Computed properties of B4AsPSb2 (R3m)

This crystal was built from B2AsSb (R3m; itself made from BAs by substitution) by making a 1 + 1 superlattice of As and P (0001) planes ({111} on the underlying cubic axes).

Quantum ESPRESSO relaxed the cell in PBEsol, with GBRV 1.5 ultrasoft PBEsol pseudopotentials, cutoffs of 40 Ry for the orbitals and 320 Ry for the density, and Gaussian smearing of 0.02 eV. That geometry also served for the hybrid HSE06 (VASP) and all-electron PW91 (FLEUR). A copy was also relaxed with the machine-learned potential PET-OMAD-S.

Computing times, on virtual CPUs of a shared server
Method | k-points | One run
PBEsol (Quantum ESPRESSO) | 8×8×8 | 2.7 min on 2 CPUs
PW91 (FLEUR) | 8×8×8 | not given
HSE06 (VASP) | 5×5×5 | not given
PET-OMAD-S | n/a | under 1 s on 1 CPU
One run is the wall time to compute the 8-atom cell from scratch, at fixed geometry with those k-points, plus any analysis of its bands, orbitals and charges, which differs between methods.

The formation energy's elemental references include orthorhombic P. In PBEsol, the conduction edge lies off the points of symmetry and was only roughly located, which at times puts the electron mass 10% or more off.

The crystal is trigonal, R3m (No. 160, hexagonal axes), with a = 3.499 Å, c = 34.381 Å. Its sites are B 3a (0, 0, 0.0573), 3a (0, 0, 0.5601), 3a (0, 0, 0.8144), 3a (0, 0, 0.3172); P 3a (0, 0, 0.0012); As 3a (0, 0, 0.5004); Sb 3a (0, 0, 0.7485), 3a (0, 0, 0.2509).

Property | Method and value
Band gap (eV) | PBEsol gives 0.44, HSE06 gives 1.11, PW91 gives 0.54
Formation energy (eV/atom) | PBEsol gives 0.184, PET-OMAD-S gives 0.170
Volume per atom (Å³) | PBEsol gives 15.19, PET-OMAD-S gives 15.13
Bulk modulus (GPa) | PET-OMAD-S gives 121
Harmonic-mean electron mass (m_e) | PBEsol gives 0.317
Harmonic-mean hole mass (m_e) | PBEsol gives 0.24

In PBEsol the gap is indirect; the valence edge is mainly B p and Sb p. mBJ in the program VASP has no result, as it failed a test of convergence.

At 0 K, PET-OMAD-S finds no imaginary vibration in a supercell of 32 atoms. In PBEsol it is unstable against its elements.